Relaxed structures: MnPtCu2

The amount of Ga in MnPtCu2 was varied, by putting it in place of one Cu atom in cells of 32, 20 and 8 atoms. In each cell the atoms and the lattice relaxed.

MnPtCu2 (I4/mmm), spin-polarized, relaxed in r2SCAN+rVV10:
{"group": "I4/mmm", "cell": {"a": 3.723, "c": 7.539}, "sites": [["Cu", "4d", 0, 0.5, 0.25], ["Mn", "2a", 0, 0, 0], ["Pt", "2b", 0, 0, 0.5]]}

MnPtCu2 (I4/mmm), spin-polarized, relaxed in HSE06:
{"group": "I4/mmm", "cell": {"a": 3.78, "c": 7.687}, "sites": [["Cu", "4d", 0, 0.5, 0.25], ["Mn", "2a", 0, 0, 0], ["Pt", "2b", 0, 0, 0.5]]}

Ga substituting for Cu in MnPtCu2 (I4/mmm), 6.25% Ga, spin-polarized, relaxed in r2SCAN:
{"group": "P-4m2", "cell": {"a": 7.499, "c": 7.568}, "sites": [["Cu", "1a", 0, 0, 0], ["Cu", "1c", 0.5, 0.5, 0.5], ["Cu", "1d", 0, 0, 0.5], ["Cu", "2g", 0, 0.5, 0.0006], ["Cu", "2g", 0, 0.5, 0.505], ["Cu", "4h", 0.2463, 0.2463, 0], ["Cu", "4i", 0.2499, 0.2499, 0.5], ["Ga", "1b", 0.5, 0.5, 0], ["Mn", "4j", 0, 0.252, 0.7497], ["Mn", "4k", 0.2419, 0.5, 0.2558], ["Pt", "4j", 0, 0.2477, 0.2514], ["Pt", "4k", 0.2555, 0.5, 0.7531]]}

Ga substituting for Cu in MnPtCu2 (I4/mmm), 6.25% Ga, spin-polarized, relaxed in PBEsol:
{"group": "P-4m2", "cell": {"a": 7.425, "c": 7.483}, "sites": [["Cu", "1a", 0, 0, 0], ["Cu", "1c", 0.5, 0.5, 0.5], ["Cu", "1d", 0, 0, 0.5], ["Cu", "2g", 0, 0.5, 0.0006], ["Cu", "2g", 0, 0.5, 0.5039], ["Cu", "4h", 0.2462, 0.2462, 0], ["Cu", "4i", 0.2499, 0.2499, 0.5], ["Ga", "1b", 0.5, 0.5, 0], ["Mn", "4j", 0, 0.2522, 0.7497], ["Mn", "4k", 0.2424, 0.5, 0.2549], ["Pt", "4j", 0, 0.2478, 0.2515], ["Pt", "4k", 0.2546, 0.5, 0.7525]]}

Ga substituting for Cu in MnPtCu2 (I4/mmm), 6.25% Ga, spin-polarized, relaxed in HSE06:
{"group": "P-4m2", "cell": {"a": 7.569, "c": 7.704}, "sites": [["Cu", "1a", 0, 0, 0], ["Cu", "1c", 0.5, 0.5, 0.5], ["Cu", "1d", 0, 0, 0.5], ["Cu", "2g", 0, 0.5, 0.0004], ["Cu", "2g", 0, 0.5, 0.5062], ["Cu", "4h", 0.2466, 0.2466, 0], ["Cu", "4i", 0.25, 0.25, 0.5], ["Ga", "1b", 0.5, 0.5, 0], ["Mn", "4j", 0, 0.253, 0.7498], ["Mn", "4k", 0.2408, 0.5, 0.2561], ["Pt", "4j", 0, 0.2469, 0.2514], ["Pt", "4k", 0.2579, 0.5, 0.7545]]}

Ga substituting for Cu in MnPtCu2 (I4/mmm), 10% Ga, spin-polarized, relaxed in r2SCAN:
{"group": "I-4", "cell": {"a": 8.399, "c": 7.57}, "sites": [["Cu", "2b", 0, 0, 0.5], ["Cu", "8g", 0.0998, 0.7005, 0.5004], ["Cu", "8g", 0.1019, 0.6953, 0.9971], ["Ga", "2a", 0, 0, 0], ["Mn", "2d", 0, 0.5, 0.75], ["Mn", "8g", 0.103, 0.2055, 0.2544], ["Pt", "2c", 0, 0.5, 0.25], ["Pt", "8g", 0.0977, 0.1957, 0.7533]]}

Ga substituting for Cu in MnPtCu2 (I4/mmm), 10% Ga, spin-polarized, relaxed in PBEsol:
{"group": "I-4", "cell": {"a": 8.334, "c": 7.45}, "sites": [["Cu", "2b", 0, 0, 0.5], ["Cu", "8g", 0.0998, 0.7008, 0.5003], ["Cu", "8g", 0.1018, 0.6953, 0.9977], ["Ga", "2a", 0, 0, 0], ["Mn", "2d", 0, 0.5, 0.75], ["Mn", "8g", 0.1026, 0.2051, 0.2537], ["Pt", "2c", 0, 0.5, 0.25], ["Pt", "8g", 0.0982, 0.1966, 0.7532]]}

Ga substituting for Cu in MnPtCu2 (I4/mmm), 10% Ga, spin-polarized, relaxed in HSE06:
{"group": "I-4", "cell": {"a": 8.467, "c": 7.717}, "sites": [["Cu", "2b", 0, 0, 0.5], ["Cu", "8g", 0.0995, 0.7003, 0.5004], ["Cu", "8g", 0.1021, 0.6956, 0.9962], ["Ga", "2a", 0, 0, 0], ["Mn", "2d", 0, 0.5, 0.75], ["Mn", "8g", 0.1038, 0.2064, 0.2547], ["Pt", "2c", 0, 0.5, 0.25], ["Pt", "8g", 0.0968, 0.1938, 0.7545]]}

Ga substituting for Cu in MnPtCu2 (I4/mmm), 25% Ga, spin-polarized, relaxed in r2SCAN:
8
Lattice="-1.8754 1.8754 -3.8232 1.8754 -1.8754 -3.8232 -3.7844 -3.7844 0" pbc="T T T"
Pt -3.706 -3.706 -3.823
Mn -1.791 -1.791 -3.823
Ga -1.901 -3.776 -1.912
Cu -3.776 -1.901 -1.912
Cu -0.008 -1.884 -1.912
Cu -1.884 -0.008 -1.912
Pt -1.97 -1.97 0
Mn -0.102 -0.102 0

Ga substituting for Cu in MnPtCu2 (I4/mmm), 25% Ga, spin-polarized, relaxed in PBEsol:
8
Lattice="-1.8697 1.8697 -3.7303 1.8697 -1.8697 -3.7303 -3.7682 -3.7682 0" pbc="T T T"
Pt -3.712 -3.712 -3.73
Mn -1.799 -1.799 -3.73
Ga -1.891 -3.761 -1.865
Cu -3.761 -1.891 -1.865
Cu -0.007 -1.877 -1.865
Cu -1.877 -0.007 -1.865
Pt -1.94 -1.94 0
Mn -0.085 -0.085 0

Ga substituting for Cu in MnPtCu2 (I4/mmm), 25% Ga, spin-polarized, relaxed in r2SCAN+rVV10:
8
Lattice="-1.8693 1.8693 -3.8016 1.8693 -1.8693 -3.8016 -3.7705 -3.7705 0" pbc="T T T"
Pt -3.696 -3.696 -3.802
Mn -1.787 -1.787 -3.802
Ga -1.893 -3.763 -1.901
Cu -3.763 -1.893 -1.901
Cu -0.008 -1.877 -1.901
Cu -1.877 -0.008 -1.901
Pt -1.96 -1.96 0
Mn -0.098 -0.098 0

Ga substituting for Cu in MnPtCu2 (I4/mmm), 25% Ga, spin-polarized, relaxed in HSE06:
8
Lattice="-1.8815 1.8815 -3.9166 1.8815 -1.8815 -3.9166 -3.8019 -3.8019 0" pbc="T T T"
Pt -3.694 -3.694 -3.917
Mn -1.778 -1.778 -3.917
Ga -1.911 -3.792 -1.958
Cu -3.792 -1.911 -1.958
Cu -0.01 -1.891 -1.958
Cu -1.891 -0.01 -1.958
Pt -2.008 -2.008 0
Mn -0.123 -0.123 0
